Relaxed structures: HfO2

One point defect at a time was put into HfO2: O vacancy (4-fold site); O vacancy (3-fold site). The perfect cell has 24 atoms. Its lattice was held, and the atoms relaxed.

A neutral O vacancy (4-fold site) in HfO2 (P21/c), 24-atom cell, relaxed in PBE (Quantum ESPRESSO):
23
Lattice="4.2717 0 5.2675 -5.1638 5.2084 0.0039 -5.1638 -5.2084 0.0039" pbc="T T T"
O -7.507 1.322 0.125
O -2.359 1.39 0.117
O -5.665 -0.895 0.798
O -0.475 -0.899 0.797
Hf -9.088 0.222 1.11
Hf -3.947 0.228 1.092
Hf -1.69 -2.387 1.548
Hf -1.674 2.82 1.535
O -5.103 -3.482 1.838
O -5.147 1.698 1.851
O -3.279 -1.266 2.547
O -3.261 3.932 2.475
O -2.798 1.261 2.749
O -2.777 -3.95 2.765
O -0.918 -1.708 3.425
O -0.914 3.508 3.448
Hf -4.359 -2.826 3.745
Hf -4.369 2.374 3.729
Hf -2.14 -0.236 4.168
Hf 3.05 -0.227 4.168
O -5.574 0.896 4.484
O -0.412 0.9 4.488
O 1.453 -1.336 5.147

A neutral O vacancy (3-fold site) in HfO2 (P21/c), 24-atom cell, relaxed in PBE (Quantum ESPRESSO):
23
Lattice="4.2717 0 5.2675 -5.1638 5.2084 0.0039 -5.1638 -5.2084 0.0039" pbc="T T T"
O -7.511 1.338 0.133
O -2.311 1.321 0.139
O -5.61 -0.938 0.782
O -0.475 -0.891 0.804
Hf -9.112 0.248 1.124
Hf -3.918 0.222 1.099
Hf -1.689 -2.382 1.538
Hf -1.673 2.818 1.536
O -5.154 1.677 1.861
O -3.254 -1.253 2.508
O -3.259 3.942 2.514
O -2.85 -3.948 2.745
O -2.793 1.275 2.762
O -0.924 -1.711 3.42
O -0.913 3.495 3.406
Hf -4.382 -2.819 3.733
Hf -4.376 2.386 3.739
Hf -2.126 -0.225 4.171
Hf 3.027 -0.223 4.171
O -5.604 0.927 4.528
O -0.402 0.904 4.471
O -3.699 -1.331 5.136
O 1.464 -1.335 5.14
